Relaxed structures: ZrCo6Ge6

Films of ZrCo6Ge6 with (10-11) faces were cut to different thicknesses. Each has the bulk's composition, and bare surfaces. The in-plane lattice was held at the bulk's, and all atoms relaxed.

The (10-11) surface of ZrCo6Ge6 (P6/mmm), 3.8 Å film, relaxed in PBE:
13
Lattice="5.0671 0 0 -2.5336 8.9227 0 0 0 15.598" pbc="T T F"
Ge 2.534 3.816 5.592
Co 0 3.075 6.241
Ge 0 0.914 6.852
Co -1.291 4.747 7.384
Co 1.291 4.747 7.384
Ge 0 6.709 7.358
Zr 2.534 2.158 7.799
Ge 2.534 6.53 8.24
Co -1.242 8.492 8.214
Co 1.242 8.492 8.214
Ge 0 3.403 8.746
Co 0 1.242 9.357
Ge 2.534 0.5 10.006

The (10-11) surface of ZrCo6Ge6 (P6/mmm), 7.6 Å film, relaxed in PBE:
26
Lattice="5.0671 0 0 -2.5336 8.9227 0 0 0 19.4189" pbc="T T F"
Ge 0 1.345 6.48
Ge 2.534 4.549 6.591
Co 0 3.73 6.873
Ge 0 6.218 6.902
Co -1.156 8.443 7.076
Co 1.156 8.443 7.076
Zr 2.534 2.095 7.736
Ge 2.534 6.917 8.221
Co -1.244 4.9 8.77
Co 1.244 4.9 8.77
Co 0 0.405 8.897
Ge 0 2.841 9.054
Ge 0 8.817 9.229
Ge 0 6.58 10.19
Ge 2.534 3.633 10.365
Co 2.534 6.07 10.522
Co 1.29 1.575 10.649
Co 3.778 1.575 10.649
Ge 2.534 8.48 11.198
Zr 0 4.38 11.683
Co -1.156 6.955 12.343
Co 1.156 6.955 12.343
Ge 2.534 0.256 12.517
Co 2.534 2.745 12.545
Ge 0 1.925 12.828
Ge 2.534 5.129 12.939

The (10-11) surface of ZrCo6Ge6 (P6/mmm), 11.5 Å film, relaxed in PBE:
39
Lattice="5.0671 0 0 -2.5336 8.9227 0 0 0 23.2398" pbc="T T F"
Ge 0 1.36 6.435
Ge 2.534 4.579 6.6
Co 0 3.748 6.884
Ge 0 6.229 6.945
Co -1.155 8.445 7.069
Co 1.155 8.445 7.069
Zr 2.534 2.111 7.721
Ge 2.534 6.931 8.254
Co 0 0.492 8.811
Co -1.249 4.919 8.787
Co 1.249 4.919 8.787
Ge 0 2.863 9.049
Ge 0 8.823 9.199
Ge 0 6.614 10.299
Ge 2.534 3.602 10.363
Co 2.534 6.044 10.616
Co 1.27 1.565 10.666
Co 3.797 1.565 10.666
Ge 2.534 8.411 10.972
Zr 0 4.316 11.62
Ge 2.534 0.222 12.268
Co 2.534 2.589 12.624
Co -1.27 7.068 12.574
Co 1.27 7.068 12.574
Ge 0 2.019 12.941
Ge 2.534 5.03 12.877
Ge 2.534 8.732 14.041
Ge 0 5.769 14.191
Co 0 8.141 14.429
Co 1.249 3.714 14.453
Co 3.819 3.714 14.453
Ge 2.534 1.702 14.986
Zr 2.534 6.522 15.519
Co 1.155 0.188 16.171
Co 3.912 0.188 16.171
Ge 0 2.404 16.295
Co 0 4.885 16.356
Ge 2.534 4.053 16.64
Ge 0 7.272 16.805
